Relaxed structures: CoSn2

In CoSn2, one Co atom in 8 was replaced by Sc, Zr or Ta. All runs used one cell of 24 atoms, in which the atoms and the lattice relaxed.

Sc substituting for Co in CoSn2 (I4/mcm), 1 in 8, relaxed in r2SCAN:
{"group": "I422", "cell": {"a": 9.075, "c": 11.008}, "sites": [["Co", "2a", 0, 0, 0], ["Co", "4c", 0, 0.5, 0], ["Co", "4d", 0, 0.5, 0.25], ["Co", "4e", 0, 0, 0.2573], ["Sc", "2b", 0, 0, 0.5], ["Sn", "16k", 0.0831, 0.2469, 0.8743], ["Sn", "16k", 0.0853, 0.2651, 0.3682]]}

Sc substituting for Co in CoSn2 (I4/mcm), 1 in 8, relaxed in PBEsol:
{"group": "I422", "cell": {"a": 9.027, "c": 10.917}, "sites": [["Co", "2a", 0, 0, 0], ["Co", "4c", 0, 0.5, 0], ["Co", "4d", 0, 0.5, 0.25], ["Co", "4e", 0, 0, 0.2566], ["Sc", "2b", 0, 0, 0.5], ["Sn", "16k", 0.0838, 0.2472, 0.8744], ["Sn", "16k", 0.0854, 0.2641, 0.3691]]}

Sc substituting for Co in CoSn2 (I4/mcm), 1 in 8, relaxed in HSE06:
{"group": "I422", "cell": {"a": 9.027, "c": 10.943}, "sites": [["Co", "2a", 0, 0, 0], ["Co", "4c", 0, 0.5, 0], ["Co", "4d", 0, 0.5, 0.25], ["Co", "4e", 0, 0, 0.2597], ["Sc", "2b", 0, 0, 0.5], ["Sn", "16k", 0.0826, 0.2467, 0.8742], ["Sn", "16k", 0.0844, 0.2658, 0.3684]]}

Zr substituting for Co in CoSn2 (I4/mcm), 1 in 8, relaxed in r2SCAN:
{"group": "I422", "cell": {"a": 9.117, "c": 10.944}, "sites": [["Co", "2a", 0, 0, 0], ["Co", "4c", 0, 0.5, 0], ["Co", "4d", 0, 0.5, 0.25], ["Co", "4e", 0, 0, 0.256], ["Sn", "16k", 0.0832, 0.2467, 0.874], ["Sn", "16k", 0.0869, 0.2664, 0.3697], ["Zr", "2b", 0, 0, 0.5]]}

Zr substituting for Co in CoSn2 (I4/mcm), 1 in 8, relaxed in PBEsol:
{"group": "I422", "cell": {"a": 9.066, "c": 10.864}, "sites": [["Co", "2a", 0, 0, 0], ["Co", "4c", 0, 0.5, 0], ["Co", "4d", 0, 0.5, 0.25], ["Co", "4e", 0, 0, 0.2556], ["Sn", "16k", 0.0841, 0.2471, 0.8741], ["Sn", "16k", 0.0868, 0.2655, 0.3702], ["Zr", "2b", 0, 0, 0.5]]}

Zr substituting for Co in CoSn2 (I4/mcm), 1 in 8, relaxed in HSE06:
{"group": "I422", "cell": {"a": 9.073, "c": 10.865}, "sites": [["Co", "2a", 0, 0, 0], ["Co", "4c", 0, 0.5, 0], ["Co", "4d", 0, 0.5, 0.25], ["Co", "4e", 0, 0, 0.2571], ["Sn", "16k", 0.0827, 0.2465, 0.8737], ["Sn", "16k", 0.0863, 0.2667, 0.3701], ["Zr", "2b", 0, 0, 0.5]]}

Ta substituting for Co in CoSn2 (I4/mcm), 1 in 8, relaxed in r2SCAN:
{"group": "I422", "cell": {"a": 9.084, "c": 10.842}, "sites": [["Co", "2a", 0, 0, 0], ["Co", "4c", 0, 0.5, 0], ["Co", "4d", 0, 0.5, 0.25], ["Co", "4e", 0, 0, 0.2634], ["Sn", "16k", 0.083, 0.2471, 0.8733], ["Sn", "16k", 0.0879, 0.2635, 0.3736], ["Ta", "2b", 0, 0, 0.5]]}

Ta substituting for Co in CoSn2 (I4/mcm), 1 in 8, relaxed in PBEsol:
{"group": "I422", "cell": {"a": 9.036, "c": 10.777}, "sites": [["Co", "2a", 0, 0, 0], ["Co", "4c", 0, 0.5, 0], ["Co", "4d", 0, 0.5, 0.25], ["Co", "4e", 0, 0, 0.2621], ["Sn", "16k", 0.0838, 0.2473, 0.8735], ["Sn", "16k", 0.0879, 0.2629, 0.3736], ["Ta", "2b", 0, 0, 0.5]]}

Ta substituting for Co in CoSn2 (I4/mcm), 1 in 8, relaxed in HSE06:
{"group": "I422", "cell": {"a": 9.04, "c": 10.775}, "sites": [["Co", "2a", 0, 0, 0], ["Co", "4c", 0, 0.5, 0], ["Co", "4d", 0, 0.5, 0.25], ["Co", "4e", 0, 0, 0.2642], ["Sn", "16k", 0.0825, 0.247, 0.8732], ["Sn", "16k", 0.0875, 0.2638, 0.3736], ["Ta", "2b", 0, 0, 0.5]]}
